Tetragonal Pt8Sn from first principles

This crystal was modelled from Pd8Sn (I4/mmm) by replacing Pd by Pt.

r2SCAN: meta-GGA DFT (VASP), gave the structure
SevenNet-l3i5: machine-learned potential, relaxed for itself
optPBE-vdW: plane-wave DFT (VASP), relaxed for itself

Computing times, on virtual CPUs of a shared Intel Xeon server
Method | k-points | One run
r2SCAN (VASP) | 9×9×9 | 3.3 min on 6 CPUs
optPBE-vdW (VASP) | 9×9×9 | 3.3 min on 8 CPUs
SevenNet-l3i5 | n/a | 1.2 s on 1 CPU
One run is the wall time to compute the 9-atom cell from scratch, at fixed geometry with those k-points, plus any analysis of its bands, orbitals and charges, which differs between methods.

optPBE-vdW is a nonlocal van der Waals functional whose exchange was fitted to molecular dimers. The density of states is a broadened average over interpolated bands, and can be 20% or more from the value at the Fermi level itself.

Formation energy (eV/atom): r2SCAN gives −0.166, SevenNet-l3i5 gives −0.151, optPBE-vdW gives −0.141
Volume per atom (Å³): r2SCAN gives 15.74, SevenNet-l3i5 gives 16.25, optPBE-vdW gives 16.33
Bulk modulus (GPa): SevenNet-l3i5 gives 221
Density of states within 0.4 eV of E_F (states/eV per atom): r2SCAN gives 0.89, optPBE-vdW gives 1.01

It has no band gap in r2SCAN, and the states at the Fermi level are mainly Pt d.

At 0 K, SevenNet-l3i5 finds no imaginary vibration in a supercell of 72 atoms.

The crystal is tetragonal, I4/mmm (No. 139), with a = 8.421 Å, c = 3.995 Å. Its sites are Pt 8h (0.334, 0.334, 0), 8i (0, 0.333, 0); Sn 2a (0, 0, 0).